Relaxed structures: TiTaC2

Films of TiTaC2 with (10-10) faces were cut to different thicknesses. Each has the bulk's composition, and bare surfaces. Indices refer to the conventional cell of the ordered crystal (R-3m). On the cubic axes of the simpler crystal in which Ti and Ta aren't told apart, (10-10) is of the type {211}. The in-plane lattice was held at the bulk's, and all atoms relaxed.

The (10-10) surface of TiTaC2 (R-3m), 3.6 Å film, relaxed in PBEsol (GPAW):
16
Lattice="3.0985 0 0 0 15.1222 0 0 0 15.6829" pbc="T T F"
C 0 5.81 6.69
Ta 1.549 4.418 6.825
Ti 1.549 12.116 6.776
C 0 13.462 6.825
C 1.549 9.784 6.931
C 1.549 2.225 7.104
Ti 1.549 7.605 7.263
Ta 1.549 0.061 7.444
Ta 0 10.021 8.239
Ti 0 2.476 8.42
C 0 7.857 8.579
C 0 0.298 8.752
Ta 0 5.664 8.857
C 1.549 11.742 8.858
Ti 0 13.088 8.907
C 1.549 4.271 8.993

The (10-10) surface of TiTaC2 (R-3m), 4.5 Å film, relaxed in PBEsol (GPAW):
20
Lattice="3.0985 0 0 0 15.1222 0 0 0 16.5772" pbc="T T F"
C 1.549 8.83 6.587
C 1.549 1.339 6.656
Ta 1.549 5.07 6.691
Ti 1.549 12.631 6.762
Ti 0 2.426 7.301
Ta 0 9.942 7.268
C 0 6.245 7.43
C 0 13.762 7.405
C 1.549 3.797 8.24
Ta 1.549 0 8.289
Ti 1.549 7.561 8.289
C 1.549 11.325 8.338
C 0 8.878 9.147
C 0 1.36 9.172
Ta 0 5.18 9.309
Ti 0 12.696 9.276
Ti 1.549 2.492 9.815
Ta 1.549 10.052 9.886
C 1.549 13.783 9.922
C 1.549 6.293 9.99

The (10-10) surface of TiTaC2 (R-3m), 5.4 Å film, relaxed in PBEsol (GPAW):
24
Lattice="3.0985 0 0 0 15.1222 0 0 0 17.4715" pbc="T T F"
C 1.549 1.431 6.629
C 1.549 8.846 6.651
Ti 1.549 12.599 6.745
Ta 1.549 5.036 6.772
C 0 13.756 7.307
Ti 0 2.464 7.392
C 0 6.221 7.393
Ta 0 9.951 7.382
Ta 1.549 0.038 8.077
Ti 1.549 7.586 8.211
C 1.549 3.784 8.347
C 1.549 11.359 8.323
C 0 1.256 9.124
C 0 8.804 9.149
Ti 0 12.577 9.261
Ta 0 5.002 9.394
Ti 1.549 2.577 10.08
Ta 1.549 10.212 10.089
C 1.549 13.942 10.079
C 1.549 6.406 10.165
Ta 0 0.005 10.7
Ti 0 7.564 10.727
C 0 3.609 10.842
C 0 11.317 10.821
